Relaxed structures: NbCo4Ni

In NbCo4Ni, one Nb atom in 4 was replaced by Hf, Ta or W. All runs used one cell of 24 atoms, in which the atoms and the lattice relaxed.

Hf substituting for Nb in NbCo4Ni (F-43m), 1 in 4, spin-polarized, relaxed in r2SCAN:
{"group": "P-43m", "cell": {"a": 6.62}, "sites": [["Co", "4e", 0.3749, 0.3749, 0.3749], ["Co", "12i", 0.1261, 0.1261, 0.3779], ["Hf", "1a", 0, 0, 0], ["Nb", "3c", 0, 0.5, 0.5], ["Ni", "4e", 0.2535, 0.2535, 0.7465]]}

Hf substituting for Nb in NbCo4Ni (F-43m), 1 in 4, spin-polarized, relaxed in PBEsol:
{"group": "P-43m", "cell": {"a": 6.53}, "sites": [["Co", "4e", 0.376, 0.376, 0.376], ["Co", "12i", 0.1256, 0.1256, 0.3789], ["Hf", "1a", 0, 0, 0], ["Nb", "3c", 0, 0.5, 0.5], ["Ni", "4e", 0.2527, 0.2527, 0.7473]]}

Hf substituting for Nb in NbCo4Ni (F-43m), 1 in 4, spin-polarized, relaxed in r2SCAN+rVV10:
{"group": "P-43m", "cell": {"a": 6.598}, "sites": [["Co", "4e", 0.375, 0.375, 0.375], ["Co", "12i", 0.1259, 0.1259, 0.3777], ["Hf", "1a", 0, 0, 0], ["Nb", "3c", 0, 0.5, 0.5], ["Ni", "4e", 0.2533, 0.2533, 0.7467]]}

Ta substituting for Nb in NbCo4Ni (F-43m), 1 in 4, spin-polarized, relaxed in r2SCAN:
{"group": "P-43m", "cell": {"a": 6.597}, "sites": [["Co", "4e", 0.3751, 0.3751, 0.3751], ["Co", "12i", 0.1246, 0.1246, 0.3745], ["Nb", "3c", 0, 0.5, 0.5], ["Ni", "4e", 0.249, 0.249, 0.751], ["Ta", "1a", 0, 0, 0]]}

Ta substituting for Nb in NbCo4Ni (F-43m), 1 in 4, spin-polarized, relaxed in PBEsol:
{"group": "P-43m", "cell": {"a": 6.504}, "sites": [["Co", "4e", 0.3758, 0.3758, 0.3758], ["Co", "12i", 0.124, 0.124, 0.3755], ["Nb", "3c", 0, 0.5, 0.5], ["Ni", "4e", 0.2494, 0.2494, 0.7506], ["Ta", "1a", 0, 0, 0]]}

Ta substituting for Nb in NbCo4Ni (F-43m), 1 in 4, spin-polarized, relaxed in r2SCAN+rVV10:
{"group": "P-43m", "cell": {"a": 6.576}, "sites": [["Co", "4e", 0.3751, 0.3751, 0.3751], ["Co", "12i", 0.1246, 0.1246, 0.3745], ["Nb", "3c", 0, 0.5, 0.5], ["Ni", "4e", 0.2491, 0.2491, 0.7509], ["Ta", "1a", 0, 0, 0]]}

W substituting for Nb in NbCo4Ni (F-43m), 1 in 4, spin-polarized, relaxed in r2SCAN:
{"group": "P-43m", "cell": {"a": 6.584}, "sites": [["Co", "4e", 0.3756, 0.3756, 0.3756], ["Co", "12i", 0.124, 0.124, 0.3727], ["Nb", "3c", 0, 0.5, 0.5], ["Ni", "4e", 0.2448, 0.2448, 0.7552], ["W", "1a", 0, 0, 0]]}

W substituting for Nb in NbCo4Ni (F-43m), 1 in 4, spin-polarized, relaxed in PBEsol:
{"group": "P-43m", "cell": {"a": 6.484}, "sites": [["Co", "4e", 0.3757, 0.3757, 0.3757], ["Co", "12i", 0.1229, 0.1229, 0.3732], ["Nb", "3c", 0, 0.5, 0.5], ["Ni", "4e", 0.2471, 0.2471, 0.7529], ["W", "1a", 0, 0, 0]]}

W substituting for Nb in NbCo4Ni (F-43m), 1 in 4, spin-polarized, relaxed in r2SCAN+rVV10:
{"group": "P-43m", "cell": {"a": 6.563}, "sites": [["Co", "4e", 0.3756, 0.3756, 0.3756], ["Co", "12i", 0.124, 0.124, 0.3729], ["Nb", "3c", 0, 0.5, 0.5], ["Ni", "4e", 0.2451, 0.2451, 0.7549], ["W", "1a", 0, 0, 0]]}
